Relaxed structures from a DFT study of W on Ga's site in GaN (P63mc)

They can include metastable forms, forms that only their symmetry keeps from distorting, and reference structures, such as a clean host or a free molecule. Many lattices were held, and may come from another functional.

A supercell with the defect (35 Ga, 36 N and 1 W atoms, charge +3), relaxed in r2SCAN:
72
Lattice="9.567 0 0 4.7835 8.2853 0 0 0 10.3854" pbc="T T T"
Ga 3.259 1.879 0.025
Ga 6.307 1.879 0.025
Ga 4.783 4.603 0.003
Ga 7.904 4.644 0.025
Ga 11.229 4.644 0.025
Ga 6.38 7.285 0.025
Ga 12.753 7.285 0.025
Ga 9.567 7.364 0.018
N 9.567 1.841 1.844
N 3.191 1.844 1.953
N 6.377 1.844 1.953
N 4.783 4.603 1.95
N 7.969 4.602 1.953
N 11.165 4.602 1.953
N 6.376 7.362 1.953
N 9.567 7.364 1.96
N 12.758 7.361 1.953
Ga 1.673 0.875 2.631
Ga 4.783 0.91 2.615
Ga 7.894 0.874 2.631
Ga 3.199 3.688 2.616
Ga 6.367 3.688 2.616
Ga 9.567 3.772 2.631
Ga 4.783 6.432 2.616
Ga 7.981 6.448 2.615
Ga 11.153 6.448 2.615
N 1.592 0.921 4.551
N 4.783 0.92 4.556
N 7.975 0.921 4.551
N 3.19 3.683 4.557
N 6.376 3.683 4.557
N 9.567 3.679 4.55
N 4.783 6.442 4.557
N 7.973 6.444 4.556
N 11.161 6.444 4.556
Ga 3.201 1.85 5.187
Ga 6.366 1.85 5.187
Ga 9.567 1.84 5.165
Ga 4.783 4.603 5.195
Ga 7.959 4.608 5.187
Ga 11.175 4.608 5.187
Ga 6.376 7.349 5.187
Ga 12.758 7.349 5.187
Ga 9.567 7.364 5.194
N 4.783 4.602 7.15
N 9.567 7.364 7.149
N 3.192 1.843 7.153
N 6.374 1.843 7.153
N 9.567 1.84 7.151
N 7.969 4.604 7.153
N 11.165 4.604 7.153
N 6.378 7.359 7.153
N 12.756 7.359 7.153
Ga 1.611 0.91 7.678
Ga 7.956 0.91 7.678
Ga 9.567 3.7 7.678
Ga 4.783 0.911 7.77
Ga 3.196 3.686 7.774
Ga 6.371 3.686 7.774
Ga 4.783 6.435 7.774
Ga 7.98 6.448 7.771
Ga 11.153 6.448 7.771
N 4.783 0.911 9.736
N 3.187 3.681 9.738
N 6.379 3.681 9.738
N 4.783 6.446 9.737
N 7.98 6.448 9.736
N 11.153 6.448 9.736
N 1.549 0.946 9.762
N 8.017 0.946 9.762
N 9.567 3.63 9.763
W 9.567 1.841 10.355

A supercell with the defect (95 Ga, 96 N and 1 W atoms, charge +3), relaxed in r2SCAN:
192
Lattice="12.756 0 0 6.378 11.047 0 0 0 15.5782" pbc="T T T"
Ga 6.378 1.845 -0.001
Ga 3.276 1.882 0.026
Ga 9.481 1.881 0.026
Ga 4.803 4.614 0.001
Ga 7.954 4.614 0.001
Ga 11.084 4.659 0.026
Ga 14.429 4.658 0.026
Ga 6.379 7.343 0.001
Ga 9.564 7.363 0
Ga 12.757 7.376 0.007
Ga 15.948 7.363 -0.001
Ga 7.983 10.031 0.026
Ga 17.53 10.032 0.026
Ga 11.171 10.121 0.007
Ga 14.342 10.122 0.007
N 12.755 1.84 1.844
N 6.377 1.843 1.95
N 9.565 7.363 1.95
N 15.946 7.363 1.95
N 3.19 1.843 1.955
N 9.564 1.844 1.955
N 4.782 4.601 1.952
N 7.973 4.602 1.952
N 11.157 4.602 1.955
N 14.353 4.602 1.955
N 6.378 7.365 1.952
N 12.756 7.363 1.956
N 7.971 10.122 1.955
N 11.16 10.126 1.956
N 14.351 10.126 1.956
N 17.541 10.122 1.955
Ga 1.676 0.873 2.638
Ga 4.803 0.912 2.613
Ga 7.952 0.912 2.613
Ga 11.079 0.872 2.639
Ga 3.203 3.69 2.622
Ga 6.378 3.684 2.606
Ga 9.551 3.69 2.622
Ga 12.755 3.776 2.638
Ga 4.785 6.442 2.606
Ga 7.97 6.442 2.606
Ga 11.158 6.465 2.613
Ga 14.353 6.465 2.613
Ga 6.378 9.188 2.622
Ga 9.584 9.192 2.613
Ga 12.756 9.205 2.607
Ga 15.927 9.192 2.613
N 1.589 0.924 4.549
N 11.168 0.924 4.549
N 12.757 3.675 4.549
N 4.783 0.921 4.555
N 7.975 0.921 4.555
N 3.189 3.682 4.558
N 6.379 3.682 4.552
N 9.568 3.682 4.559
N 4.784 6.445 4.552
N 7.974 6.445 4.552
N 11.163 6.443 4.555
N 14.351 6.443 4.555
N 6.379 9.207 4.559
N 9.567 9.207 4.555
N 12.757 9.206 4.554
N 15.947 9.207 4.555
Ga 3.199 1.846 5.209
Ga 6.379 1.845 5.203
Ga 9.559 1.847 5.209
Ga 12.757 1.841 5.211
Ga 4.79 4.606 5.202
Ga 7.968 4.607 5.202
Ga 11.154 4.609 5.209
Ga 14.36 4.609 5.209
Ga 6.379 7.359 5.202
Ga 9.565 7.363 5.203
Ga 12.757 7.368 5.203
Ga 15.949 7.363 5.203
Ga 7.974 10.116 5.209
Ga 11.165 10.125 5.203
Ga 14.349 10.125 5.203
Ga 17.54 10.116 5.209
N 3.187 1.84 7.155
N 6.377 1.841 7.152
N 9.568 1.84 7.155
N 12.755 1.841 7.156
N 4.783 4.603 7.151
N 7.972 4.603 7.152
N 11.163 4.602 7.155
N 14.348 4.602 7.154
N 6.377 7.364 7.152
N 9.566 7.364 7.152
N 12.755 7.364 7.152
N 15.945 7.364 7.152
N 7.972 10.128 7.155
N 11.161 10.126 7.152
N 14.35 10.126 7.152
N 17.539 10.128 7.155
Ga 1.597 0.918 7.792
Ga 4.786 0.918 7.789
Ga 7.968 0.918 7.789
Ga 11.157 0.918 7.792
Ga 3.192 3.684 7.788
Ga 6.377 3.682 7.79
Ga 9.563 3.684 7.789
Ga 12.755 3.686 7.792
Ga 4.783 6.444 7.79
Ga 7.972 6.444 7.79
Ga 11.161 6.448 7.789
Ga 14.35 6.448 7.789
Ga 6.378 9.201 7.789
Ga 9.57 9.204 7.789
Ga 12.756 9.206 7.789
Ga 15.941 9.204 7.789
N 4.786 0.921 9.747
N 7.971 0.921 9.747
N 3.192 3.684 9.748
N 6.379 3.683 9.747
N 9.566 3.685 9.749
N 4.784 6.445 9.746
N 7.973 6.445 9.747
N 11.162 6.447 9.747
N 14.351 6.447 9.747
N 6.379 9.204 9.749
N 9.569 9.206 9.748
N 12.757 9.207 9.745
N 15.944 9.206 9.747
N 1.598 0.92 9.757
N 11.159 0.92 9.757
N 12.756 3.686 9.757
Ga 12.756 1.842 10.346
Ga 3.201 1.846 10.365
Ga 6.378 1.844 10.376
Ga 9.556 1.846 10.365
Ga 4.789 4.607 10.376
Ga 7.968 4.607 10.377
Ga 11.153 4.612 10.366
Ga 14.36 4.612 10.365
Ga 6.378 7.36 10.376
Ga 9.566 7.365 10.377
Ga 12.756 7.369 10.376
Ga 15.947 7.365 10.376
Ga 7.975 10.115 10.365
Ga 11.165 10.126 10.376
Ga 14.348 10.126 10.376
Ga 17.538 10.115 10.365
N 3.194 1.844 12.346
N 6.377 1.842 12.34
N 9.56 1.845 12.346
N 4.784 4.603 12.34
N 7.97 4.603 12.34
N 11.155 4.606 12.347
N 14.355 4.605 12.346
N 6.377 7.363 12.34
N 9.565 7.363 12.341
N 12.755 7.365 12.339
N 15.945 7.363 12.34
N 7.971 10.119 12.347
N 11.161 10.126 12.339
N 14.349 10.126 12.339
N 17.539 10.119 12.346
N 12.754 1.84 12.355
Ga 1.614 0.909 12.866
Ga 11.139 0.908 12.866
Ga 12.756 3.704 12.866
Ga 4.794 0.913 12.964
Ga 7.96 0.914 12.964
Ga 3.2 3.689 12.965
Ga 6.377 3.683 12.97
Ga 9.554 3.689 12.965
Ga 4.783 6.443 12.97
Ga 7.971 6.443 12.97
Ga 11.161 6.457 12.965
Ga 14.349 6.457 12.964
Ga 6.377 9.191 12.965
Ga 9.578 9.199 12.964
Ga 12.755 9.206 12.971
Ga 15.932 9.199 12.964
N 4.782 0.913 14.93
N 7.975 0.914 14.93
N 3.191 3.683 14.932
N 6.379 3.679 14.932
N 9.568 3.683 14.932
N 4.781 6.447 14.932
N 7.976 6.446 14.932
N 11.17 6.446 14.93
N 14.343 6.446 14.93
N 6.379 9.206 14.932
N 9.573 9.212 14.93
N 12.757 9.206 14.933
N 15.94 9.211 14.93
N 11.203 0.946 14.957
N 1.551 0.952 14.957
N 12.761 3.628 14.957
W 12.754 1.84 15.546

A supercell with the defect (35 Ga, 36 N and 1 W atoms, charge +3), relaxed in HSE06 with r2SCAN's correction to the forces for the k-mesh:
72
Lattice="9.5511 0 0 4.7755 8.2715 0 0 0 10.3603" pbc="T T T"
Ga 3.258 1.88 0.027
Ga 6.297 1.88 0.026
Ga 4.778 4.598 0.004
Ga 7.891 4.64 0.026
Ga 11.215 4.64 0.026
Ga 6.371 7.273 0.026
Ga 12.735 7.272 0.027
Ga 9.553 7.355 0.018
N 9.549 1.836 1.839
N 3.183 1.839 1.95
N 6.363 1.839 1.95
N 4.773 4.593 1.947
N 7.952 4.593 1.95
N 11.144 4.593 1.95
N 12.734 7.346 1.95
N 6.363 7.347 1.95
N 9.548 7.35 1.956
Ga 1.673 0.869 2.625
Ga 4.773 0.907 2.609
Ga 7.873 0.869 2.625
Ga 3.192 3.68 2.611
Ga 6.354 3.68 2.611
Ga 9.548 3.77 2.624
Ga 4.773 6.419 2.611
Ga 7.965 6.436 2.609
Ga 11.132 6.436 2.609
N 1.593 0.922 4.54
N 4.778 0.921 4.546
N 7.964 0.922 4.54
N 3.188 3.679 4.548
N 6.369 3.679 4.547
N 9.554 3.676 4.539
N 4.778 6.434 4.547
N 7.962 6.436 4.546
N 11.145 6.436 4.546
Ga 9.554 1.84 5.149
Ga 3.198 1.849 5.175
Ga 6.358 1.849 5.175
Ga 4.778 4.597 5.183
Ga 7.947 4.603 5.175
Ga 11.159 4.603 5.175
Ga 6.368 7.339 5.175
Ga 12.739 7.339 5.175
Ga 9.553 7.355 5.183
N 3.184 1.838 7.139
N 6.362 1.838 7.139
N 9.549 1.835 7.133
N 4.773 4.593 7.135
N 7.953 4.594 7.139
N 11.144 4.594 7.139
N 6.365 7.346 7.139
N 9.548 7.35 7.134
N 12.732 7.346 7.139
Ga 1.605 0.908 7.655
Ga 7.942 0.908 7.655
Ga 9.549 3.691 7.655
Ga 4.773 0.908 7.753
Ga 3.188 3.678 7.756
Ga 6.358 3.678 7.756
Ga 4.773 6.423 7.756
Ga 7.965 6.436 7.753
Ga 11.133 6.436 7.753
N 1.545 0.949 9.744
N 4.778 0.913 9.716
N 8.012 0.951 9.744
N 9.554 3.621 9.745
N 3.185 3.678 9.717
N 6.371 3.678 9.717
N 4.778 6.438 9.717
N 7.969 6.44 9.716
N 11.138 6.44 9.716
W 9.554 1.84 10.334

A supercell with the defect (35 Ga, 36 N and 1 W atoms, charge +3), relaxed in PBEsol with r2SCAN's correction to the forces for the k-mesh:
72
Lattice="9.5416 0 0 4.7708 8.2633 0 0 0 10.3637" pbc="T T T"
Ga 3.254 1.877 0.027
Ga 6.293 1.877 0.027
Ga 4.773 4.594 0.005
Ga 7.885 4.637 0.027
Ga 11.203 4.636 0.026
Ga 6.367 7.267 0.026
Ga 9.545 7.348 0.019
Ga 12.722 7.267 0.027
N 9.538 1.833 1.846
N 4.768 4.588 1.947
N 7.944 4.588 1.95
N 6.356 7.339 1.95
N 3.179 1.837 1.95
N 6.357 1.837 1.95
N 11.132 4.587 1.95
N 9.539 7.342 1.956
N 12.721 7.339 1.95
Ga 1.666 0.87 2.627
Ga 4.768 0.906 2.611
Ga 7.87 0.87 2.627
Ga 3.188 3.676 2.612
Ga 6.348 3.676 2.613
Ga 9.538 3.761 2.627
Ga 4.768 6.413 2.612
Ga 7.957 6.43 2.611
Ga 11.12 6.43 2.611
N 1.591 0.922 4.543
N 4.774 0.92 4.547
N 7.957 0.922 4.543
N 3.185 3.676 4.548
N 6.363 3.676 4.548
N 9.545 3.672 4.543
N 4.774 6.428 4.548
N 7.955 6.43 4.547
N 11.135 6.43 4.547
Ga 3.195 1.848 5.178
Ga 6.352 1.848 5.178
Ga 9.544 1.839 5.158
Ga 4.773 4.593 5.185
Ga 7.94 4.599 5.178
Ga 11.148 4.599 5.178
Ga 6.362 7.333 5.178
Ga 9.545 7.348 5.185
Ga 12.727 7.333 5.178
N 3.182 1.836 7.139
N 6.354 1.836 7.139
N 9.539 1.833 7.141
N 4.768 4.588 7.135
N 7.944 4.59 7.14
N 11.134 4.59 7.139
N 6.358 7.337 7.139
N 9.539 7.342 7.134
N 12.72 7.337 7.139
Ga 1.605 0.905 7.665
Ga 7.931 0.905 7.666
Ga 9.539 3.69 7.665
Ga 4.768 0.907 7.756
Ga 3.185 3.674 7.759
Ga 6.351 3.674 7.759
Ga 4.768 6.416 7.759
Ga 7.957 6.429 7.756
Ga 11.121 6.429 7.756
N 1.556 0.943 9.742
N 4.774 0.911 9.716
N 7.991 0.942 9.741
N 9.546 3.632 9.742
N 3.182 3.675 9.717
N 6.366 3.675 9.717
N 4.774 6.432 9.717
N 7.964 6.435 9.715
N 11.127 6.434 9.715
W 9.544 1.839 10.332
